Trigonal LaFe6Co6B6 from first principles

The starting structure is Materials Project mp-1222963.

VASP relaxed the atoms and the lattice in PBE, with PBE PAW potentials (B, Fe_pv, Co, La), a 520 eV cutoff, Gaussian smearing of 0.1 eV and 5×5×5 k-points along the computed cell's own vectors. The spins are collinear and spin–orbit coupling is left out, so no moment has an orbital part. An atom's moment is the part within a sphere round it, so the atoms' moments needn't add up to the cell's. In a test, such moments on V to Ni lay typically 0.2 to 0.4 μB from measured ordered moments. In a test, a search of spin orders like the one below ended with antiparallel spins for three in four known antiferromagnets, and with parallel ones for seven in eight ferromagnets.

Computing times, on virtual CPUs of a shared Intel Xeon server
Method | k-points | Work | Runs | Total CPU time
PBE (VASP) | 5×5×5 | 1 cell of 19 atoms, relaxed | 4 | 5.3 h
A total includes any relaxation, mostly from another method's geometry, and further runs for band edges, spin states, other properties or references, whose cells and meshes can differ.

The PBE formation energy is against the pure elements, each relaxed by the same method, and has no fitted corrections. In a test on known compounds, such values lay typically 0.05 eV per atom from measured enthalpies, and over 0.18 in one case of ten. It doesn't show whether the crystal is stable against other compounds.

The crystal is trigonal (R-3m). Its 19-atom cell in fractional coordinates:
a, b, c = 6.018, 6.018, 6.018 Å; α, β, γ = 104.09°, 104.09°, 104.09°
B 0.3249 0.7668 0.7668
B 0.7668 0.3249 0.7668
B 0.7668 0.7668 0.3249
B 0.6751 0.2332 0.2332
B 0.2332 0.6751 0.2332
B 0.2332 0.2332 0.6751
Fe 0.8682 0.5 0.1318
Fe 0.1318 0.8682 0.5
Fe 0.5 0.1318 0.8682
Fe 0.8682 0.1318 0.5
Fe 0.5 0.8682 0.1318
Fe 0.1318 0.5 0.8682
Co 0.8133 0.5408 0.5408
Co 0.5408 0.8133 0.5408
Co 0.5408 0.5408 0.8133
Co 0.1867 0.4592 0.4592
Co 0.4592 0.1867 0.4592
Co 0.4592 0.4592 0.1867
La 0 0 0

Spin moments in μB, in the same order of atoms:
PBE: −0.09 −0.09 −0.09 −0.09 −0.09 −0.09 1.15 1.15 1.15 1.15 1.15 1.15 0.84 0.84 0.84 0.84 0.84 0.84 −0.10

Net spin moment of the 19-atom cell: PBE gives 11.03 μB
Formation energy: PBE gives −0.285 eV/atom
Volume: PBE gives 10.22 Å³ per atom

In PBE the state given has parallel spins, and no gap or one of under 0.1 eV. Its spins started with sizes of 3 μB on Fe and 2.5 μB on Co. The crystal was first relaxed from a start with parallel spins, and two other patterns of signs were then tried at that geometry. The first state is the one given. The nearest other had antiparallel spins that cancel, and lay 26 meV per atom of Co or Fe above it. An order that wasn't tried may lie lower. The relaxation kept the symmetry of the atoms and their starting spins. Any distortions of under 0.02 Å were then averaged out.